Relaxed structures: ZrSnS4

In ZrSnS4, every S atom was replaced by Se or Te. Each began in the structure of ZrSnS4, and the atoms and the lattice relaxed within its symmetry.

ZrSnSe4 (P2/m), held on the lattice of ZrSnS4, relaxed in PBE+D3(BJ) (VASP):
{"group": "P2/m", "cell": {"a": 5.734, "b": 3.641, "c": 6.407, "beta": 91.93}, "sites": [["Se", "2m", 0.2817, 0, 0.6762], ["Se", "2n", 0.2867, 0.5, 0.1646], ["Sn", "1f", 0, 0.5, 0.5], ["Zr", "1a", 0, 0, 0]]}
